Relaxed structures: PbSn2ZnTe4

Hydrostatic pressure was applied to PbSn2ZnTe4. The atoms and the lattice relaxed at each pressure.

PbSn2ZnTe4 (P4mm), unstable to distortion according to a learned potential, relaxed in PBEsol (VASP):
{"group": "P4mm", "cell": {"a": 4.392, "c": 12.354}, "sites": [["Pb", "1b", 0.5, 0.5, 0.497], ["Sn", "1a", 0, 0, 0.7525], ["Sn", "1b", 0.5, 0.5, 0.0072], ["Te", "1a", 0, 0, 0.0101], ["Te", "1a", 0, 0, 0.4817], ["Te", "1b", 0.5, 0.5, 0.246], ["Te", "1b", 0.5, 0.5, 0.7535], ["Zn", "1a", 0, 0, 0.2519]]}

PbSn2ZnTe4 (P4mm), at 2 GPa, relaxed in r2SCAN (VASP):
{"group": "P4mm", "cell": {"a": 4.394, "c": 12.351}, "sites": [["Pb", "1b", 0.5, 0.5, 0.4964], ["Sn", "1a", 0, 0, 0.7559], ["Sn", "1b", 0.5, 0.5, 0.0074], ["Te", "1a", 0, 0, 0.0101], ["Te", "1a", 0, 0, 0.4792], ["Te", "1b", 0.5, 0.5, 0.2444], ["Te", "1b", 0.5, 0.5, 0.7522], ["Zn", "1a", 0, 0, 0.2545]]}

PbSn2ZnTe4 (P4mm), at 2 GPa, relaxed in PBEsol (VASP):
{"group": "P4mm", "cell": {"a": 4.334, "c": 12.195}, "sites": [["Pb", "1b", 0.5, 0.5, 0.4984], ["Sn", "1a", 0, 0, 0.7497], ["Sn", "1b", 0.5, 0.5, 0.0072], ["Te", "1a", 0, 0, 0.0103], ["Te", "1a", 0, 0, 0.4829], ["Te", "1b", 0.5, 0.5, 0.2474], ["Te", "1b", 0.5, 0.5, 0.755], ["Zn", "1a", 0, 0, 0.249]]}

PbSn2ZnTe4 (P4mm), at 4 GPa, relaxed in r2SCAN (VASP):
{"group": "P4mm", "cell": {"a": 4.339, "c": 12.196}, "sites": [["Pb", "1b", 0.5, 0.5, 0.4976], ["Sn", "1a", 0, 0, 0.7513], ["Sn", "1b", 0.5, 0.5, 0.0075], ["Te", "1a", 0, 0, 0.0106], ["Te", "1a", 0, 0, 0.4823], ["Te", "1b", 0.5, 0.5, 0.2465], ["Te", "1b", 0.5, 0.5, 0.7541], ["Zn", "1a", 0, 0, 0.2502]]}

PbSn2ZnTe4 (P4mm), at 4 GPa, relaxed in PBEsol (VASP):
{"group": "P4mm", "cell": {"a": 4.287, "c": 12.067}, "sites": [["Pb", "1b", 0.5, 0.5, 0.4996], ["Sn", "1a", 0, 0, 0.7483], ["Sn", "1b", 0.5, 0.5, 0.0075], ["Te", "1a", 0, 0, 0.0101], ["Te", "1a", 0, 0, 0.4827], ["Te", "1b", 0.5, 0.5, 0.2482], ["Te", "1b", 0.5, 0.5, 0.7559], ["Zn", "1a", 0, 0, 0.2477]]}

PbSn2ZnTe4 (P4mm), at 6 GPa, relaxed in r2SCAN (VASP):
{"group": "P4mm", "cell": {"a": 4.294, "c": 12.08}, "sites": [["Pb", "1b", 0.5, 0.5, 0.4982], ["Sn", "1a", 0, 0, 0.7503], ["Sn", "1b", 0.5, 0.5, 0.0071], ["Te", "1a", 0, 0, 0.0103], ["Te", "1a", 0, 0, 0.4832], ["Te", "1b", 0.5, 0.5, 0.2469], ["Te", "1b", 0.5, 0.5, 0.7545], ["Zn", "1a", 0, 0, 0.2495]]}

PbSn2ZnTe4 (P4mm), at 6 GPa, relaxed in PBEsol (VASP):
{"group": "P4mm", "cell": {"a": 4.245, "c": 11.956}, "sites": [["Pb", "1b", 0.5, 0.5, 0.5009], ["Sn", "1a", 0, 0, 0.7472], ["Sn", "1b", 0.5, 0.5, 0.0078], ["Te", "1a", 0, 0, 0.0096], ["Te", "1a", 0, 0, 0.482], ["Te", "1b", 0.5, 0.5, 0.2488], ["Te", "1b", 0.5, 0.5, 0.7568], ["Zn", "1a", 0, 0, 0.2468]]}

PbSn2ZnTe4 (P4mm), at 8 GPa, relaxed in r2SCAN (VASP):
{"group": "P4mm", "cell": {"a": 4.255, "c": 11.974}, "sites": [["Pb", "1b", 0.5, 0.5, 0.4991], ["Sn", "1a", 0, 0, 0.7493], ["Sn", "1b", 0.5, 0.5, 0.0072], ["Te", "1a", 0, 0, 0.0101], ["Te", "1a", 0, 0, 0.4832], ["Te", "1b", 0.5, 0.5, 0.2476], ["Te", "1b", 0.5, 0.5, 0.7553], ["Zn", "1a", 0, 0, 0.2482]]}

PbSn2ZnTe4 (P4mm), at 8 GPa, relaxed in PBEsol (VASP):
{"group": "P4mm", "cell": {"a": 4.207, "c": 11.858}, "sites": [["Pb", "1b", 0.5, 0.5, 0.5026], ["Sn", "1a", 0, 0, 0.7459], ["Sn", "1b", 0.5, 0.5, 0.0086], ["Te", "1a", 0, 0, 0.0089], ["Te", "1a", 0, 0, 0.4808], ["Te", "1b", 0.5, 0.5, 0.2497], ["Te", "1b", 0.5, 0.5, 0.7581], ["Zn", "1a", 0, 0, 0.2454]]}
